Relaxed structures: Ga8TeSe6S

One point defect at a time was put into Ga8TeSe6S: Ga vacancy (site 6 of 8); Se vacancy (site 2 of 6); Se vacancy (site 5 of 6). The perfect cell has 48 atoms. Its lattice was held, and the atoms relaxed.

Ga8TeSe6S (P3m1), relaxed in r2SCAN+rVV10:
{"group": "P3m1", "cell": {"a": 3.776, "c": 32.265}, "sites": [["Ga", "1a", 0, 0, 0.0317], ["Ga", "1a", 0, 0, 0.4672], ["Ga", "1a", 0, 0, 0.5426], ["Ga", "1a", 0, 0, 0.9563], ["Ga", "1b", "1/3", "2/3", 0.7161], ["Ga", "1b", "1/3", "2/3", 0.7916], ["Ga", "1c", "2/3", "1/3", 0.2054], ["Ga", "1c", "2/3", "1/3", 0.2805], ["S", "1a", 0, 0, 0.8219], ["Se", "1a", 0, 0, 0.1698], ["Se", "1a", 0, 0, 0.6805], ["Se", "1b", "1/3", "2/3", 0.4316], ["Se", "1b", "1/3", "2/3", 0.5782], ["Se", "1c", "2/3", "1/3", 0.0673], ["Se", "1c", "2/3", "1/3", 0.9207], ["Te", "1a", 0, 0, 0.3236]]}

A neutral Ga vacancy (site 6 of 8) in Ga8TeSe6S (P3m1), 48-atom cell, relaxed in r2SCAN+D3(BJ):
47
Lattice="5.6633 -3.2697 0 0 6.5394 0 0 0 32.2623" pbc="T T T"
Ga 0.082 -0.048 1.279
Ga 3.857 -0.049 1.279
Ga 1.972 3.22 1.274
Se 1.97 1.042 2.423
Se 0.084 4.31 2.421
Se 3.857 4.311 2.423
S 3.789 -0.009 5.679
S 1.901 3.261 5.679
S 0.013 6.531 5.679
Ga 0.013 2.172 6.657
Ga 3.788 2.172 6.656
Ga 1.9 5.441 6.657
Ga 0.008 2.174 9.095
Ga 3.783 2.174 9.095
Ga 1.896 5.444 9.095
Se 3.783 -0.005 10.24
Se 1.895 3.264 10.24
Se 0.007 6.534 10.24
Se 5.593 -1.055 13.596
Se 1.822 -1.048 13.596
Se 3.715 2.214 13.606
Ga 1.819 3.308 14.734
Ga 5.601 -3.23 14.753
Ga 3.709 0.033 14.753
Ga 5.597 -3.225 17.189
Ga 3.703 0.034 17.189
Ga 1.806 3.316 17.162
Se 5.599 -1.042 18.334
Se 3.692 2.227 18.31
Se 1.814 5.48 18.334
Te 3.566 0.272 21.696
Te 5.323 3.314 21.696
Te 1.07 3.741 22.872
Ga 3.599 -1.959 23.104
Ga 1.607 1.131 23.104
Ga 3.989 -2.292 25.476
Ga 2.091 0.96 25.476
Ga 0.37 4.145 25.455
Se 4.066 -0.078 26.56
Se 0.212 6.326 26.56
Se 2.165 3.109 26.719
Se 3.871 -2.231 29.958
Se 1.979 1.032 29.958
Se 0.09 4.307 29.961
Ga 3.867 -0.053 31.108
Ga 1.979 3.216 31.101
Ga 0.091 6.485 31.108

A neutral Ga vacancy (site 6 of 8) in Ga8TeSe6S (P3m1), 48-atom cell, relaxed in rVV10:
47
Lattice="5.798 -3.3475 0 0 6.695 0 0 0 32.1706" pbc="T T T"
Ga 3.94 -0.044 1.32
Ga 2.009 3.302 1.315
Ga 0.074 6.651 1.32
Se 2.007 1.073 2.49
Se 0.076 4.418 2.488
Se 3.939 4.419 2.49
S 3.874 -0.006 5.607
S 1.942 3.341 5.607
S 0.009 6.689 5.607
Ga 0.008 2.226 6.598
Ga 3.873 2.226 6.598
Ga 1.94 5.574 6.598
Ga 0.003 2.229 9.086
Ga 3.868 2.229 9.085
Ga 1.936 5.577 9.086
Se 3.868 -0.002 10.256
Se 1.936 3.345 10.256
Se 0.002 6.692 10.256
Se 1.871 -1.076 13.496
Se 5.732 -1.084 13.496
Se 3.811 2.262 13.507
Ga 5.741 -3.31 14.681
Ga 3.803 0.029 14.681
Ga 1.869 3.383 14.659
Ga 1.853 3.393 17.137
Ga 5.738 -3.306 17.168
Ga 3.798 0.03 17.168
Se 5.74 -1.071 18.341
Se 3.783 2.278 18.311
Se 1.864 5.606 18.341
Te 3.678 0.254 21.569
Te 5.484 3.381 21.569
Te 1.078 3.84 22.757
Ga 3.681 -2.042 22.983
Ga 1.675 1.18 22.983
Ga 4.088 -2.353 25.416
Ga 2.148 0.983 25.416
Ga 0.378 4.244 25.421
Se 4.164 -0.089 26.538
Se 0.225 6.48 26.538
Se 2.221 3.18 26.699
Se 3.955 -2.278 29.833
Se 2.017 1.06 29.833
Se 0.084 4.414 29.833
Ga 3.951 -0.049 31.008
Ga 2.017 3.298 31.001
Ga 0.085 6.644 31.008

A neutral Ga vacancy (site 6 of 8) in Ga8TeSe6S (P3m1), 48-atom cell, relaxed in r2SCAN+rVV10:
47
Lattice="5.6641 -3.2702 0 0 6.5404 0 0 0 32.2654" pbc="T T T"
Ga 0.092 -0.053 1.286
Ga 3.867 -0.054 1.286
Ga 1.982 3.215 1.281
Se 1.98 1.037 2.434
Se 0.093 4.305 2.431
Se 3.867 4.306 2.434
S 3.792 -0.01 5.671
S 1.904 3.26 5.671
S 0.016 6.53 5.671
Ga 0.015 2.171 6.652
Ga 3.791 2.171 6.652
Ga 1.903 5.441 6.652
Ga 0.009 2.174 9.092
Ga 3.785 2.174 9.092
Ga 1.897 5.444 9.092
Se 3.785 -0.006 10.24
Se 1.897 3.264 10.24
Se 0.008 6.534 10.24
Se 5.586 -1.051 13.584
Se 1.814 -1.043 13.584
Se 3.708 2.219 13.595
Ga 5.594 -3.225 14.745
Ga 3.701 0.037 14.745
Ga 1.811 3.314 14.725
Ga 5.589 -3.22 17.182
Ga 3.695 0.039 17.182
Ga 1.797 3.322 17.155
Se 5.591 -1.037 18.331
Se 3.684 2.233 18.305
Se 1.805 5.486 18.331
Te 3.559 0.289 21.698
Te 5.304 3.312 21.698
Te 1.075 3.739 22.884
Ga 3.598 -1.943 23.117
Ga 1.593 1.125 23.117
Ga 3.993 -2.29 25.487
Ga 2.091 0.956 25.487
Ga 0.369 4.147 25.465
Se 4.067 -0.077 26.578
Se 0.211 6.326 26.578
Se 2.167 3.108 26.728
Se 3.881 -2.237 29.964
Se 1.989 1.026 29.964
Se 0.101 4.301 29.967
Ga 3.878 -0.059 31.117
Ga 1.99 3.21 31.11
Ga 0.101 6.481 31.117

A neutral Se vacancy (site 2 of 6) in Ga8TeSe6S (P3m1), 48-atom cell, relaxed in r2SCAN+D3(BJ):
{"group": "P31m", "cell": {"a": 6.539, "c": 32.262}, "sites": [["Ga", "1a", 0, 0, 0.7204], ["Ga", "1a", 0, 0, 0.7955], ["Ga", "2b", "1/3", "2/3", 0.7202], ["Ga", "2b", "1/3", "2/3", 0.7952], ["Ga", "3c", 0, 0.2883, 0.0474], ["Ga", "3c", 0, 0.3188, 0.9713], ["Ga", "3c", 0, 0.3333, 0.4565], ["Ga", "3c", 0, 0.3333, 0.5319], ["Ga", "3c", 0, 0.6661, 0.2815], ["Ga", "3c", 0, 0.6663, 0.206], ["S", "3c", 0, 0.3319, 0.1757], ["Se", "1a", 0, 0, 0.9308], ["Se", "2b", "1/3", "2/3", 0.0788], ["Se", "2b", "1/3", "2/3", 0.9384], ["Se", "3c", 0, 0.333, 0.3171], ["Se", "3c", 0, 0.334, 0.8309], ["Se", "3c", 0, 0.6667, 0.421], ["Se", "3c", 0, 0.6667, 0.5675], ["Te", "3c", 0, 0.333, 0.6772]]}

A neutral Se vacancy (site 2 of 6) in Ga8TeSe6S (P3m1), 48-atom cell, relaxed in rVV10:
{"group": "P31m", "cell": {"a": 6.695, "c": 32.171}, "sites": [["Ga", "1a", 0, 0, 0.7195], ["Ga", "1a", 0, 0, 0.7964], ["Ga", "2b", "1/3", "2/3", 0.7192], ["Ga", "2b", "1/3", "2/3", 0.7961], ["Ga", "3c", 0, 0.2903, 0.0489], ["Ga", "3c", 0, 0.3201, 0.9706], ["Ga", "3c", 0, 0.3333, 0.4557], ["Ga", "3c", 0, 0.3333, 0.5328], ["Ga", "3c", 0, 0.6659, 0.2821], ["Ga", "3c", 0, 0.6664, 0.2047], ["S", "3c", 0, 0.3315, 0.174], ["Se", "1a", 0, 0, 0.9295], ["Se", "2b", "1/3", "2/3", 0.0814], ["Se", "2b", "1/3", "2/3", 0.9366], ["Se", "3c", 0, 0.3329, 0.3185], ["Se", "3c", 0, 0.3342, 0.8327], ["Se", "3c", 0, 0.6666, 0.4193], ["Se", "3c", 0, 0.6667, 0.5694], ["Te", "3c", 0, 0.333, 0.6754]]}

A neutral Se vacancy (site 2 of 6) in Ga8TeSe6S (P3m1), 48-atom cell, relaxed in r2SCAN+rVV10:
{"group": "P31m", "cell": {"a": 6.54, "c": 32.265}, "sites": [["Ga", "1a", 0, 0, 0.7205], ["Ga", "1a", 0, 0, 0.7957], ["Ga", "2b", "1/3", "2/3", 0.7203], ["Ga", "2b", "1/3", "2/3", 0.7954], ["Ga", "3c", 0, 0.2887, 0.0476], ["Ga", "3c", 0, 0.3188, 0.9714], ["Ga", "3c", 0, 0.3333, 0.4564], ["Ga", "3c", 0, 0.3333, 0.5319], ["Ga", "3c", 0, 0.6661, 0.2814], ["Ga", "3c", 0, 0.6663, 0.2057], ["S", "3c", 0, 0.3319, 0.1754], ["Se", "1a", 0, 0, 0.9309], ["Se", "2b", "1/3", "2/3", 0.0791], ["Se", "2b", "1/3", "2/3", 0.9385], ["Se", "3c", 0, 0.333, 0.317], ["Se", "3c", 0, 0.334, 0.8312], ["Se", "3c", 0, 0.6667, 0.4208], ["Se", "3c", 0, 0.6667, 0.5675], ["Te", "3c", 0, 0.333, 0.6772]]}

A neutral Se vacancy (site 5 of 6) in Ga8TeSe6S (P3m1), 48-atom cell, relaxed in r2SCAN+D3(BJ):
{"group": "P31m", "cell": {"a": 6.539, "c": 32.262}, "sites": [["Ga", "1a", 0, 0, 0.0412], ["Ga", "1a", 0, 0, 0.4582], ["Ga", "1a", 0, 0, 0.5337], ["Ga", "1a", 0, 0, 0.9659], ["Ga", "2b", "1/3", "2/3", 0.0405], ["Ga", "2b", "1/3", "2/3", 0.4579], ["Ga", "2b", "1/3", "2/3", 0.5333], ["Ga", "2b", "1/3", "2/3", 0.965], ["Ga", "3c", 0, 0.3333, 0.2829], ["Ga", "3c", 0, 0.3333, 0.2074], ["Ga", "3c", 0, 0.6971, 0.7236], ["Ga", "3c", 0, 0.7212, 0.7997], ["S", "1a", 0, 0, 0.1771], ["S", "2b", "1/3", "2/3", 0.1771], ["Se", "1a", 0, 0, 0.3184], ["Se", "2b", "1/3", "2/3", 0.3184], ["Se", "2b", "1/3", "2/3", 0.8292], ["Se", "3c", 0, 0.3329, 0.4224], ["Se", "3c", 0, 0.3344, 0.569], ["Se", "3c", 0, 0.6658, 0.0763], ["Se", "3c", 0, 0.6684, 0.9298], ["Te", "1a", 0, 0, 0.6708], ["Te", "2b", "1/3", "2/3", 0.6858]]}

A neutral Se vacancy (site 5 of 6) in Ga8TeSe6S (P3m1), 48-atom cell, relaxed in rVV10:
{"group": "P31m", "cell": {"a": 6.695, "c": 32.171}, "sites": [["Ga", "1a", 0, 0, 0.0423], ["Ga", "1a", 0, 0, 0.4575], ["Ga", "1a", 0, 0, 0.5348], ["Ga", "1a", 0, 0, 0.9653], ["Ga", "2b", "1/3", "2/3", 0.0416], ["Ga", "2b", "1/3", "2/3", 0.4572], ["Ga", "2b", "1/3", "2/3", 0.5343], ["Ga", "2b", "1/3", "2/3", 0.9643], ["Ga", "3c", 0, 0.3333, 0.2835], ["Ga", "3c", 0, 0.3333, 0.2061], ["Ga", "3c", 0, 0.6954, 0.7225], ["Ga", "3c", 0, 0.7195, 0.8009], ["S", "1a", 0, 0, 0.1753], ["S", "2b", "1/3", "2/3", 0.1754], ["Se", "1a", 0, 0, 0.3199], ["Se", "2b", "1/3", "2/3", 0.3199], ["Se", "2b", "1/3", "2/3", 0.8315], ["Se", "3c", 0, 0.3328, 0.4208], ["Se", "3c", 0, 0.3348, 0.571], ["Se", "3c", 0, 0.6656, 0.0782], ["Se", "3c", 0, 0.6688, 0.9282], ["Te", "1a", 0, 0, 0.6689], ["Te", "2b", "1/3", "2/3", 0.6836]]}

A neutral Se vacancy (site 5 of 6) in Ga8TeSe6S (P3m1), 48-atom cell, relaxed in r2SCAN+rVV10:
{"group": "P31m", "cell": {"a": 6.54, "c": 32.265}, "sites": [["Ga", "1a", 0, 0, 0.0411], ["Ga", "1a", 0, 0, 0.4582], ["Ga", "1a", 0, 0, 0.5338], ["Ga", "1a", 0, 0, 0.9658], ["Ga", "2b", "1/3", "2/3", 0.0404], ["Ga", "2b", "1/3", "2/3", 0.4579], ["Ga", "2b", "1/3", "2/3", 0.5333], ["Ga", "2b", "1/3", "2/3", 0.9648], ["Ga", "3c", 0, 0.3333, 0.2828], ["Ga", "3c", 0, 0.3333, 0.2072], ["Ga", "3c", 0, 0.6972, 0.7239], ["Ga", "3c", 0, 0.7212, 0.8], ["S", "1a", 0, 0, 0.1768], ["S", "2b", "1/3", "2/3", 0.1768], ["Se", "1a", 0, 0, 0.3184], ["Se", "2b", "1/3", "2/3", 0.3184], ["Se", "2b", "1/3", "2/3", 0.8296], ["Se", "3c", 0, 0.3329, 0.4224], ["Se", "3c", 0, 0.3344, 0.5692], ["Se", "3c", 0, 0.6658, 0.0762], ["Se", "3c", 0, 0.6685, 0.9296], ["Te", "1a", 0, 0, 0.671], ["Te", "2b", "1/3", "2/3", 0.6861]]}
